Tetragonal Y7ScIn4N12 from first principles

Y7ScIn4N12 was modelled from Sc2AlN3 (P4/mmm; itself made from ScN by substitution) by replacing Al by In, then replacing 87.5% of the Sc by Y in an ordered pattern.

How was it computed?
The geometry is from r2SCAN (our DFT code, 500 eV cutoff) under symmetry constraints. Single-point runs followed with the hybrid HSEsol (our DFT code). Values from PBEsol (our DFT code) follow a separate relaxation.

Computing times, on virtual CPUs of a shared Intel Xeon (Granite Rapids) server
Method | k-points | One run
r2SCAN (our DFT code) | 5×5×5 | 2.1 min on 2 CPUs
r2SCAN (VASP) | 5×5×5 | not given
PBEsol (our DFT code) | 5×5×5 | 2 min on 1 CPU
r2SCAN+rVV10 (our DFT code) | 5×5×5 | 79 s on 1 CPU
HSEsol (our DFT code) | 3×3×3 | 1.8 min on 6 CPUs
One run is the wall time to compute the 24-atom cell from scratch, at fixed geometry with those k-points, plus any analysis of its bands, orbitals and charges, which differs between methods.

Where are the atoms?
data_Y7ScIn4N12
_symmetry_space_group_name_H-M 'I4/mmm'
_symmetry_Int_Tables_number 139
_cell_length_a 4.802
_cell_length_b 4.802
_cell_length_c 28.726
_cell_angle_alpha 90
_cell_angle_beta 90
_cell_angle_gamma 90
loop_
_atom_site_label
_atom_site_fract_x
_atom_site_fract_y
_atom_site_fract_z
N1 0 0.5 0.1669
N2 0 0 0.2496
N3 0 0 0.416
N4 0 0 0.0799
N5 0 0.5 0
In1 0 0 0.3337
In2 0 0 0.1668
Y1 0 0.5 0.0841
Y2 0 0.5 0.25
Y3 0 0 0.5
Sc1 0 0 0

What is known of its stability?
At 0 K, the machine-learned potential MACE-MPA-0+D3(BJ) finds it unstable, with imaginary vibration at the zone centre (down to 93i cm⁻¹). Its r2SCAN energy of mixing from Sc2InN3 and Y2InN3 in the P4/mmm structure is +16 meV/atom.

What does the calculation predict?
Property | r2SCAN | HSEsol | PBEsol
Band gap (eV) | 0.52 | 1.01 | 0.17
Formation energy (eV/atom) | −1.270 | n/a | −1.152
Volume per atom (Å³) | 13.80 | n/a | 13.56
Harmonic-mean electron mass (m_e) | 0.123 | n/a | n/a
Harmonic-mean hole mass (m_e) | 0.36 | n/a | n/a

In r2SCAN the gap is direct in this ordered cell; the valence edge is mainly N p; the conduction edge is mainly In s and N s.